Relaxed structures: TiNb3S8

In TiNb3S8, every S atom was replaced by O or Se. Each began in the structure of TiNb3S8, and the atoms and the lattice relaxed within its symmetry.

TiNb3S8 (P-3m1), relaxed in LDA (GPAW):
{"group": "P-3m1", "cell": {"a": 6.591, "c": 5.623}, "sites": [["Nb", "3e", 0, 0.5, 0], ["S", "2d", "1/3", "2/3", 0.7256], ["S", "6i", 0.1642, 0.3284, 0.2675], ["Ti", "1a", 0, 0, 0]]}

TiNb3S8 (P-3m1), relaxed in r2SCAN+rVV10 (VASP):
{"group": "P-3m1", "cell": {"a": 6.777, "c": 5.898}, "sites": [["Nb", "3e", 0, 0.5, 0], ["S", "2d", "1/3", "2/3", 0.7388], ["S", "6i", 0.1637, 0.3274, 0.2538], ["Ti", "1a", 0, 0, 0]]}

TiNb3O8 (P-3m1), spin-polarized, unstable to distortion according to a learned potential, relaxed in rev-vdW-DF2 (VASP):
{"group": "P-3m1", "cell": {"a": 6.184, "c": 4.555}, "sites": [["Nb", "3e", 0, 0.5, 0], ["O", "2d", "1/3", "2/3", 0.7714], ["O", "6i", 0.1656, 0.3312, 0.2182], ["Ti", "1a", 0, 0, 0]]}

TiNb3O8 (P-3m1), spin-polarized, unstable to distortion according to a learned potential, relaxed in LDA (GPAW) (doubtful):
{"group": "P-3m1", "cell": {"a": 6.004, "c": 4.547}, "sites": [["Nb", "3e", 0, 0.5, 0], ["O", "2d", "1/3", "2/3", 0.7626], ["O", "6i", 0.1645, 0.329, 0.2236], ["Ti", "1a", 0, 0, 0]]}

TiNb3Se8 (P-3m1), relaxed in rev-vdW-DF2 (VASP):
{"group": "P-3m1", "cell": {"a": 6.949, "c": 6.206}, "sites": [["Nb", "3e", 0, 0.5, 0], ["Se", "2d", "1/3", "2/3", 0.7298], ["Se", "6i", 0.1643, 0.3285, 0.2638], ["Ti", "1a", 0, 0, 0]]}

TiNb3Se8 (P-3m1), relaxed in LDA (GPAW):
{"group": "P-3m1", "cell": {"a": 6.812, "c": 6.003}, "sites": [["Nb", "3e", 0, 0.5, 0], ["Se", "2d", "1/3", "2/3", 0.7232], ["Se", "6i", 0.1642, 0.3284, 0.2704], ["Ti", "1a", 0, 0, 0]]}

TiNb3Se8 (P-3m1), relaxed in r2SCAN+rVV10 (VASP):
{"group": "P-3m1", "cell": {"a": 7.025, "c": 6.254}, "sites": [["Nb", "3e", 0, 0.5, 0], ["Se", "2d", "1/3", "2/3", 0.7355], ["Se", "6i", 0.1639, 0.3278, 0.2577], ["Ti", "1a", 0, 0, 0]]}

TiNb3Se8 (P-3m1), held on the lattice of TiNb3S8, relaxed in r2SCAN+D3(BJ) (VASP):
{"group": "P-3m1", "cell": {"a": 6.745, "c": 5.856}, "sites": [["Nb", "3e", 0, 0.5, 0], ["Se", "2d", "1/3", "2/3", 0.7143], ["Se", "6i", 0.164, 0.3281, 0.2783], ["Ti", "1a", 0, 0, 0]]}

TiNb3Se8 (P-3m1), held on the lattice of TiNb3S8, relaxed in rev-vdW-DF2 (VASP):
{"group": "P-3m1", "cell": {"a": 6.714, "c": 5.829}, "sites": [["Nb", "3e", 0, 0.5, 0], ["Se", "2d", "1/3", "2/3", 0.7084], ["Se", "6i", 0.1639, 0.3279, 0.2839], ["Ti", "1a", 0, 0, 0]]}

TiNb3Se8 (P-3m1), held on the lattice of TiNb3S8, relaxed in LDA (GPAW):
{"group": "P-3m1", "cell": {"a": 6.591, "c": 5.624}, "sites": [["Nb", "3e", 0, 0.5, 0], ["Se", "2d", "1/3", "2/3", 0.7018], ["Se", "6i", 0.1639, 0.3278, 0.2904], ["Ti", "1a", 0, 0, 0]]}
